Computed properties of WV2C3 (Amm2)

This crystal was modelled from WMo2C3 (Amm2; itself made from MoC by substitution) by replacing Mo by V.

We optimised the atoms and lattice with plane-wave r2SCAN in our DFT code, keeping the symmetry. We then ran the hybrid HSE06 (our DFT code) on the result.

Computing times, on virtual CPUs of a shared AMD EPYC server
Method | k-points | One run
r2SCAN (our DFT code) | 13×13×13 | 2 min on 2 CPUs
mBEEF (VASP) | 13×13×13 | not given
r2SCAN+rVV10 (VASP) | 13×13×13 | not given
HSE12s (our DFT code) | 11×11×11 | 92 s on 12 CPUs
HSE06 (our DFT code) | 11×11×11 | 85 s on 12 CPUs
RPA@PBEsol (VASP) | n/a | not given
PBEsol+DMFT (w2dynamics) | 12×12×12 | not given
One run is the wall time to compute the 6-atom cell from scratch, at fixed geometry with those k-points, plus any analysis of its bands, orbitals and charges, which differs between methods. The RPA's time for a cell covers about twenty starts of its program, on the primitive cell and several k-meshes, which count as one run. DMFT's k-points and times are for primitive cells, which can have fewer atoms, and one run covers its bands and all the iterations of its loop.

r2SCAN tends to overstate a metal's moments. The formation energy's elemental references include diamond-cubic C. The plasma energy is the unscreened one, from the bands' slopes on the Fermi surface, which was sampled on a fine grid of its own, and not on the k-mesh. It is not the plasmon's energy, which is shifted by transitions between bands. Among metals that have been measured, Drude fits to optical data mostly come within 10% of such values for simple and noble metals. They are up to about 40% lower for transition metals and their compounds, and lower still for strongly correlated ones. The mean over directions is a root mean square. Spin-orbit coupling can matter with W: in tests on metals with 5d elements, it lowered the plasma energy by 5% typically and 17% at most. HSE06 tends to make a metal's bands too wide and its moments too large, so a GGA is often nearer to measurement. The spins were started parallel, and another order may lie lower.

Property | r2SCAN | HSE06
Formation energy (eV/atom) | −0.186 | n/a
Spin moment per atom (μB) | 0.23 | 0.29
Volume per atom (Å³) | 9.67 | n/a
Drude plasma energy (mean over directions), in eV | 3.71 | n/a

It has no band gap in r2SCAN. It has none in HSE12s or HSE06 either. LDA in the program VASP disagrees on the spin moment per atom, giving 0.00 μB. PBEsol in our DFT code disagrees on the spin moment per atom, giving 0.07 μB. Dynamical mean-field theory (PBEsol+DMFT in w2dynamics; U = 4.9 eV and J = 0.64 eV on V d) describes the paramagnet at 600 K. Such results depend on U and J. The paramagnet is a Fermi liquid. It has a mass enhancement of 1.2 and no large unscreened d moment.

At 0 K, PBEsol in our DFT code finds no imaginary vibration at the zone centre. The RPA's numerical error is about 5 meV per atom in a crystal with a clear gap and 15 in one without, or at times three times that, so it doesn't resolve smaller differences. In RPA@PBEsol (VASP), at the r2SCAN geometry and so with some strain energy, this crystal's formation energy from the elements is −0.112 eV/atom.

The crystal is orthorhombic (Amm2). Its primitive cell in JSON:
{"lattice_angstrom": [[-2.7335, 0.0, 0.0], [0.0, 2.8613, 0.0], [0.0, -1.4307, -7.421]], "species": ["C", "C", "C", "V", "V", "W"], "fractional": [[0.5, 0.4474, 0.8948], [0.5, 0.1108, 0.2215], [0.5, 0.7751, 0.5503], [0.0, 0.0009, 0.0017], [0.0, 0.6642, 0.3284], [0.0, 0.335, 0.6701]]}